InGaSTe2 (Cc)

This crystal was modelled from Ga2STe2 (Cc) by replacing 50% of the Ga by In in an ordered pattern.

Method
Structure relaxed by r2SCAN in our DFT code. Also run on that structure: the hybrid HSE06 (VASP). Relaxed separately: PBEsol (our DFT code) and the machine-learned potential PET-OMat-S.

Computing times, on virtual CPUs of a shared AMD EPYC server
Method | k-points | One run
r2SCAN (our DFT code) | 5×5×4 | 2.2 min on 1 CPU
PBEsol (our DFT code) | 5×5×4 | 79 s on 1 CPU
r2SCAN+D4 (our DFT code) | 5×5×4 | 91 s on 1 CPU
TASK (GPAW) | 5×5×4 | not given
HSE06 (VASP) | 3×3×2 | not given
MN12-SX (VASP) | 3×3×2 | not given
PET-OMat-S | n/a | under 1 s on 1 CPU
One run is the wall time to compute the 10-atom cell from scratch, at fixed geometry with those k-points, plus any analysis of its bands, orbitals and charges, which differs between methods.

Spin-orbit coupling is left out of the properties listed below, though the crystal holds Te. The formation energy's elemental references include the S8 molecule.

Properties
Property | r2SCAN | HSE06 | PBEsol | PET-OMat-S
Band gap (eV) | 1.75 | 2.14 | 1.17 | n/a
Formation energy (eV/atom) | −0.528 | n/a | −0.363 | −0.409
Volume per atom (Å³) | 31.94 | n/a | 30.37 | 32.98
Mean static permittivity | 11.4 | n/a | n/a | n/a
Bulk modulus (GPa) | n/a | n/a | 22 | 17
Harmonic-mean electron mass (m_e) | 0.256 | n/a | 0.257 | n/a

In r2SCAN the gap is direct; the valence edge is mainly Te p and S p. TASK in the program GPAW disagrees on the harmonic-mean electron mass, giving 0.404 m_e.

Stability
At 0 K, r2SCAN finds no imaginary vibration at the zone centre.

Structure
The crystal is monoclinic (Cc). Its primitive cell in POSCAR format:
InGaSTe2
1.0
6.3089 -3.6129 0.0096
6.3089 3.6129 0.0096
-4.2082 0 7.001
S Ga In Te
2 2 2 4
Direct
0.1164 0.2545 0.6276
0.2545 0.1164 0.1276
0.94 0.0613 0.0006
0.0613 0.94 0.5006
0.7712 0.5318 0.4987
0.5318 0.7712 0.9987
0.5905 0.4111 0.0992
0.4111 0.5905 0.5992
0.967 0.7586 0.1198
0.7586 0.967 0.6198

In has 1 S at 2.43 and 3 Te at 2.82 to 2.86 Å; Ga has 1 S at 2.22 and 3 Te at 2.65 to 2.69 Å.